Relaxed structures: Ge2BiSb3Te8

In Ge2BiSb3Te8, one Ge atom in 4 (site 2 of 2) was replaced by Li, B or Ga. All runs used one cell of 28 atoms, in which the atoms and the lattice relaxed.

Ge2BiSb3Te8 (P1), relaxed in PBE:
28
Lattice="0.0661 8.7001 0.0649 0.6239 -4.4008 -7.4981 -13.5553 -2.2785 -0.1193" pbc="T T T"
Sb -7.223 -2.356 -7.152
Sb -7.19 1.994 -7.12
Te -0.939 -2.141 -6.275
Te -0.905 2.209 -6.242
Te -8.98 -4.441 -5.967
Te -8.947 -0.091 -5.935
Te -3.582 -0.163 -5.453
Te -3.549 4.187 -5.42
Te -11.294 -2.185 -4.845
Te -11.261 2.165 -4.812
Bi -5.565 -2.329 -4.417
Bi -5.532 2.021 -4.384
Ge -13.177 -4.448 -3.837
Ge -13.144 -0.098 -3.804
Sb -7.716 -0.137 -3.226
Sb -7.683 4.213 -3.193
Te -1.321 0.073 -2.542
Te -1.288 4.423 -2.51
Te -9.76 -2.322 -2.318
Te -9.727 2.028 -2.285
Te -3.787 2.04 -1.681
Te -3.754 6.39 -1.649
Te -11.641 0.009 -1.052
Te -11.608 4.359 -1.02
Sb -5.573 -0.037 -0.61
Sb -5.54 4.313 -0.577
Ge -0.043 4.331 0.028
Ge -0.01 8.681 0.06

Li substituting for Ge (site 2 of 2) in Ge2BiSb3Te8 (P1), 1 in 4, relaxed in PBE:
28
Lattice="0.1059 8.9702 0.2043 0.5726 -4.6533 -7.6479 -13.1384 -2.4149 -0.1812" pbc="T T T"
Ge 0.53 -4.609 -7.637
Sb -6.911 -2.711 -7.327
Sb -6.881 1.803 -7.234
Te -0.998 -2.211 -6.341
Te -0.922 2.307 -6.244
Te -8.747 -4.701 -6.098
Te -8.598 -0.196 -5.984
Te -3.284 -0.503 -5.646
Te -3.301 4.087 -5.45
Te -11.122 -2.182 -4.803
Te -11.016 2.274 -4.752
Bi -5.409 -2.587 -4.575
Bi -5.358 1.855 -4.433
Li -12.78 -4.631 -3.907
Ge -12.712 -0.075 -3.861
Sb -7.385 -0.381 -3.354
Sb -7.234 4.011 -3.319
Te -1.339 0.233 -2.477
Te -9.518 -2.506 -2.382
Te -9.382 1.994 -2.362
Te -1.318 4.639 -2.419
Te -3.64 1.938 -1.728
Te -3.544 6.353 -1.628
Te -11.4 0.103 -1.006
Te -11.383 4.636 -0.962
Sb -5.409 -0.098 -0.577
Sb -5.405 4.364 -0.525
Ge -0.079 4.451 0.08

B substituting for Ge (site 2 of 2) in Ge2BiSb3Te8 (P1), 1 in 4, relaxed in PBE:
28
Lattice="-0.0395 8.81 -0.1446 0.7119 -4.2851 -7.3913 -13.7092 -2.1331 -0.0159" pbc="T T T"
Ge -12.816 2.257 -7.319
Sb -7.418 2.338 -7.13
Sb -7.232 -1.881 -6.943
Te -0.828 2.283 -6.428
Te -0.637 -2.22 -5.98
Te -9.486 0.16 -5.896
Te -8.847 -4.279 -5.78
Te -3.748 4.483 -5.56
Te -3.627 0.179 -5.397
Te -11.361 -2.048 -4.866
Te -11.37 2.198 -4.836
Bi -5.702 2.373 -4.339
Bi -5.35 -2.111 -4.157
Ge -13.134 0.058 -3.926
B -0.77 -2.254 -3.807
Sb -7.775 0.085 -3.289
Sb -7.699 4.643 -3.265
Te -1.128 4.654 -2.887
Te -1.048 -0.352 -2.779
Te -9.882 -1.889 -2.194
Te -9.383 2.261 -2.096
Te -4.012 6.833 -1.651
Te -4.142 2.212 -1.632
Te -11.694 0.038 -1.074
Te -11.733 4.392 -1.144
Sb -6.073 -0.003 -0.544
Sb -5.686 4.381 -0.55
Ge -13.644 2.56 -0.272

Ga substituting for Ge (site 2 of 2) in Ge2BiSb3Te8 (P1), 1 in 4, relaxed in PBE:
28
Lattice="0.0935 8.9195 0.1597 0.6007 -4.5889 -7.5977 -13.2065 -2.3838 -0.1366" pbc="T T T"
Ge 0.556 -4.569 -7.569
Ge -12.555 -2.468 -7.565
Sb -6.985 -2.652 -7.283
Sb -6.892 1.745 -7.14
Te -1.034 -2.16 -6.281
Te -0.973 2.298 -6.2
Te -8.787 -4.566 -6.06
Te -9.013 -0.188 -6.096
Te -3.347 -0.385 -5.567
Te -3.246 4.078 -5.516
Te -11.079 -2.1 -4.778
Te -11.131 2.355 -4.662
Bi -5.357 -2.492 -4.553
Bi -5.192 2.065 -4.373
Ge -12.781 -0.105 -3.771
Ga 0.237 6.602 -3.518
Sb -7.301 -0.336 -3.432
Sb -7.304 4.113 -3.268
Te -1.245 -0.025 -2.544
Te -9.147 -2.286 -2.269
Te -9.359 2.111 -2.281
Te -1.383 4.545 -2.343
Te -3.687 1.795 -1.696
Te -3.596 6.366 -1.615
Te -11.403 0.141 -0.968
Te -11.389 4.606 -0.917
Sb -5.711 -0.183 -0.788
Sb -5.468 4.36 -0.59
